Relaxed structures: BaAg2CuF8

In BaAg2CuF8, every Ba atom was replaced by Ca or Sr. Each began in the structure of BaAg2CuF8, and the atoms and the lattice relaxed within its symmetry.

BaAg2CuF8 (I-4), spin-polarized, relaxed in PBEsol (VASP):
{"group": "I-4", "cell": {"a": 5.898, "c": 9.473}, "sites": [["Ag", "2a", 0, 0, 0], ["Ag", "2d", 0, 0.5, 0.75], ["Ba", "2b", 0, 0, 0.5], ["Cu", "2c", 0, 0.5, 0.25], ["F", "8g", 0.0826, 0.32, 0.9906], ["F", "8g", 0.1445, 0.213, 0.265]]}

CaAg2CuF8 (I-4), spin-polarized, unstable to distortion according to a learned potential, relaxed in PBEsol (VASP):
{"group": "I-4", "cell": {"a": 5.593, "c": 9.676}, "sites": [["Ag", "2a", 0, 0, 0], ["Ag", "2d", 0, 0.5, 0.75], ["Ca", "2b", 0, 0, 0.5], ["Cu", "2c", 0, 0.5, 0.25], ["F", "8g", 0.1376, 0.3259, 0.0096], ["F", "8g", 0.1413, 0.194, 0.2747]]}

SrAg2CuF8 (I-4), spin-polarized, unstable to distortion according to a learned potential, relaxed in PBEsol (VASP):
{"group": "I-4", "cell": {"a": 5.75, "c": 9.521}, "sites": [["Ag", "2a", 0, 0, 0], ["Ag", "2d", 0, 0.5, 0.75], ["Cu", "2c", 0, 0.5, 0.25], ["F", "8g", 0.1111, 0.3227, 0.9981], ["F", "8g", 0.1368, 0.2015, 0.2697], ["Sr", "2b", 0, 0, 0.5]]}

CaAg2CuF8 (I-4), held on the lattice of BaAg2CuF8, spin-polarized, relaxed in r2SCAN (VASP):
{"group": "I-4", "cell": {"a": 5.963, "c": 9.356}, "sites": [["Ag", "2a", 0, 0, 0], ["Ag", "2d", 0, 0.5, 0.75], ["Ca", "2b", 0, 0, 0.5], ["Cu", "2c", 0, 0.5, 0.25], ["F", "8g", 0.0361, 0.7994, 0.271], ["F", "8g", 0.1441, 0.319, 0.9634]]}

CaAg2CuF8 (I-4), held on the lattice of BaAg2CuF8, spin-polarized, relaxed in PBEsol (VASP):
{"group": "I-4", "cell": {"a": 5.897, "c": 9.475}, "sites": [["Ag", "2a", 0, 0, 0], ["Ag", "2d", 0, 0.5, 0.75], ["Ca", "2b", 0, 0, 0.5], ["Cu", "2c", 0, 0.5, 0.25], ["F", "8g", 0.0594, 0.7993, 0.2746], ["F", "8g", 0.144, 0.3205, 0.96]]}
